Relaxed structures: Co2Ag3Cu3

The amount of Ni in Co2Ag3Cu3 was varied, by putting it in place of one Cu atom (next to 6 Co and 6 Cu) in cells of 32 and 16 atoms. In each cell the atoms and the lattice relaxed.

Co2Ag3Cu3 (R-3m), spin-polarized, relaxed in r2SCAN:
{"group": "R-3m", "cell": {"a": 2.677, "c": 52.989}, "sites": [["Ag", "3b", 0, 0, 0.5], ["Ag", "6c", 0, 0, 0.2518], ["Co", "6c", 0, 0, 0.3715], ["Cu", "3a", 0, 0, 0], ["Cu", "6c", 0, 0, 0.1241]]}

Ni substituting for Cu (next to 6 Co and 6 Cu) in Co2Ag3Cu3 (R-3m), 8.33% Ni, spin-polarized, relaxed in PBEsol:
{"group": "R-3m", "cell": {"a": 5.328, "c": 51.695}, "sites": [["Ag", "3b", 0, 0, 0.5], ["Ag", "6c", 0, 0, 0.2531], ["Ag", "9d", 0, 0.5, 0.5], ["Ag", "18h", 0.0001, 0.5, 0.7476], ["Co", "6c", 0, 0, 0.3713], ["Co", "18h", 0.009, 0.5045, 0.6293], ["Cu", "6c", 0, 0, 0.1238], ["Cu", "9e", 0, 0.5, 0], ["Cu", "18h", 0.0009, 0.5004, 0.8763], ["Ni", "3a", 0, 0, 0]]}

Ni substituting for Cu (next to 6 Co and 6 Cu) in Co2Ag3Cu3 (R-3m), 8.33% Ni, spin-polarized, relaxed in r2SCAN:
{"group": "R-3m", "cell": {"a": 5.375, "c": 52.541}, "sites": [["Ag", "3b", 0, 0, 0.5], ["Ag", "6c", 0, 0, 0.2527], ["Ag", "9d", 0, 0.5, 0.5], ["Ag", "18h", 0.0002, 0.5001, 0.7482], ["Co", "6c", 0, 0, 0.3717], ["Co", "18h", 0.0095, 0.5048, 0.629], ["Cu", "6c", 0, 0, 0.1242], ["Cu", "9e", 0, 0.5, 0], ["Cu", "18h", 0.0013, 0.5007, 0.876], ["Ni", "3a", 0, 0, 0]]}

Ni substituting for Cu (next to 6 Co and 6 Cu) in Co2Ag3Cu3 (R-3m), 16.7% Ni, spin-polarized, relaxed in PBEsol:
16
Lattice="1.3305 -2.3044 0 -2.6609 0 0 0 -1.5363 -34.4513" pbc="T T T"
Co -1.33 -2.304 -32.563
Ag 0 -3.073 -30.316
Cu 0 -1.536 -28.093
Ag -1.33 -2.304 -25.871
Cu 0 -3.073 -23.647
Ag 0 -1.536 -21.424
Co -1.33 -2.304 -19.189
Cu -1.33 -0.768 -17.226
Co 0 -1.536 -15.262
Ag -1.33 -2.304 -13.028
Cu -1.33 -0.768 -10.805
Ag 0 -1.536 -8.581
Cu -1.33 -2.304 -6.358
Ag -1.33 -0.768 -4.135
Co 0 -1.536 -1.888
Ni 0 0 0

Ni substituting for Cu (next to 6 Co and 6 Cu) in Co2Ag3Cu3 (R-3m), 16.7% Ni, spin-polarized, relaxed in r2SCAN:
16
Lattice="1.342 -2.3244 0 -2.684 0 0 0 -1.5496 -34.954" pbc="T T T"
Co -1.342 -2.324 -33.04
Ag 0 -3.099 -30.753
Cu 0 -1.55 -28.51
Ag -1.342 -2.324 -26.271
Cu 0 -3.099 -24.031
Ag 0 -1.55 -21.784
Co -1.342 -2.324 -19.494
Cu -1.342 -0.775 -17.477
Co 0 -1.55 -15.46
Ag -1.342 -2.324 -13.171
Cu -1.342 -0.775 -10.923
Ag 0 -1.55 -8.683
Cu -1.342 -2.324 -6.444
Ag -1.342 -0.775 -4.201
Co 0 -1.55 -1.914
Ni 0 0 0
